Relaxed structures: SrZnAsI

In SrZnAsI, every Zn atom was replaced by Mg, Cd or Hg. Each began in the structure of SrZnAsI, and the atoms and the lattice relaxed within its symmetry.

SrZnAsI (R-3m), relaxed in r2SCAN+D3(BJ) (our DFT code):
{"group": "R-3m", "cell": {"a": 4.311, "c": 43.987}, "sites": [["As", "6c", 0, 0, 0.3704], ["I", "6c", 0, 0, 0.2064], ["Sr", "6c", 0, 0, 0.0809], ["Zn", "6c", 0, 0, 0.3123]]}

SrZnAsI (R-3m), relaxed in vdW-DF3-opt1 (Quantum ESPRESSO):
{"group": "R-3m", "cell": {"a": 4.305, "c": 43.403}, "sites": [["As", "6c", 0, 0, 0.3711], ["I", "6c", 0, 0, 0.2054], ["Sr", "6c", 0, 0, 0.0816], ["Zn", "6c", 0, 0, 0.3118]]}

SrZnAsI (R-3m), relaxed in HSE06+D3(BJ) (our DFT code):
{"group": "R-3m", "cell": {"a": 4.262, "c": 43.083}, "sites": [["As", "6c", 0, 0, 0.3713], ["I", "6c", 0, 0, 0.2047], ["Sr", "6c", 0, 0, 0.0821], ["Zn", "6c", 0, 0, 0.312]]}

SrZnAsI (R-3m), relaxed in optB88-vdW (CP2K):
{"group": "R-3m", "cell": {"a": 4.4, "c": 43.933}, "sites": [["As", "6c", 0, 0, 0.3712], ["I", "6c", 0, 0, 0.2061], ["Sr", "6c", 0, 0, 0.0817], ["Zn", "6c", 0, 0, 0.3117]]}

SrMgAsI (R-3m), relaxed in rVV10 (our DFT code):
{"group": "R-3m", "cell": {"a": 4.511, "c": 43.945}, "sites": [["As", "6c", 0, 0, 0.3737], ["I", "6c", 0, 0, 0.2044], ["Mg", "6c", 0, 0, 0.3116], ["Sr", "6c", 0, 0, 0.0843]]}

SrMgAsI (R-3m), relaxed in HSE06+D3(BJ) (our DFT code):
{"group": "R-3m", "cell": {"a": 4.404, "c": 43.087}, "sites": [["As", "6c", 0, 0, 0.3735], ["I", "6c", 0, 0, 0.2044], ["Mg", "6c", 0, 0, 0.3117], ["Sr", "6c", 0, 0, 0.084]]}

SrCdAsI (R-3m), relaxed in HSE06+D3(BJ) (our DFT code):
{"group": "R-3m", "cell": {"a": 4.452, "c": 42.96}, "sites": [["As", "6c", 0, 0, 0.3757], ["Cd", "6c", 0, 0, 0.3109], ["I", "6c", 0, 0, 0.2042], ["Sr", "6c", 0, 0, 0.0846]]}

SrHgAsI (R-3m), relaxed in rVV10 (our DFT code):
{"group": "R-3m", "cell": {"a": 4.626, "c": 43.537}, "sites": [["As", "6c", 0, 0, 0.3767], ["Hg", "6c", 0, 0, 0.3075], ["I", "6c", 0, 0, 0.2041], ["Sr", "6c", 0, 0, 0.0855]]}

SrHgAsI (R-3m), relaxed in vdW-DF3-opt1 (Quantum ESPRESSO):
{"group": "R-3m", "cell": {"a": 4.547, "c": 43.118}, "sites": [["As", "6c", 0, 0, 0.3759], ["Hg", "6c", 0, 0, 0.3078], ["I", "6c", 0, 0, 0.2052], ["Sr", "6c", 0, 0, 0.0844]]}

SrHgAsI (R-3m), relaxed in HSE06+D3(BJ) (our DFT code):
{"group": "R-3m", "cell": {"a": 4.452, "c": 43.037}, "sites": [["As", "6c", 0, 0, 0.3761], ["Hg", "6c", 0, 0, 0.3087], ["I", "6c", 0, 0, 0.2046], ["Sr", "6c", 0, 0, 0.0845]]}

SrHgAsI (R-3m), relaxed in optB88-vdW (CP2K):
{"group": "R-3m", "cell": {"a": 4.628, "c": 43.804}, "sites": [["As", "6c", 0, 0, 0.3765], ["Hg", "6c", 0, 0, 0.3083], ["I", "6c", 0, 0, 0.2053], ["Sr", "6c", 0, 0, 0.0848]]}

SrCdAsI (R-3m), held on the lattice of SrZnAsI, relaxed in r2SCAN+D3(BJ) (our DFT code):
{"group": "R-3m", "cell": {"a": 4.311, "c": 44.002}, "sites": [["As", "6c", 0, 0, 0.3759], ["Cd", "6c", 0, 0, 0.3117], ["I", "6c", 0, 0, 0.2032], ["Sr", "6c", 0, 0, 0.0848]]}

SrCdAsI (R-3m), held on the lattice of SrZnAsI, relaxed in rVV10 (our DFT code):
{"group": "R-3m", "cell": {"a": 4.392, "c": 43.796}, "sites": [["As", "6c", 0, 0, 0.3772], ["Cd", "6c", 0, 0, 0.3113], ["I", "6c", 0, 0, 0.2021], ["Sr", "6c", 0, 0, 0.0859]]}

SrCdAsI (R-3m), held on the lattice of SrZnAsI, relaxed in HSE06+D3(BJ) (our DFT code):
{"group": "R-3m", "cell": {"a": 4.262, "c": 43.091}, "sites": [["As", "6c", 0, 0, 0.3765], ["Cd", "6c", 0, 0, 0.3116], ["I", "6c", 0, 0, 0.2021], ["Sr", "6c", 0, 0, 0.0855]]}
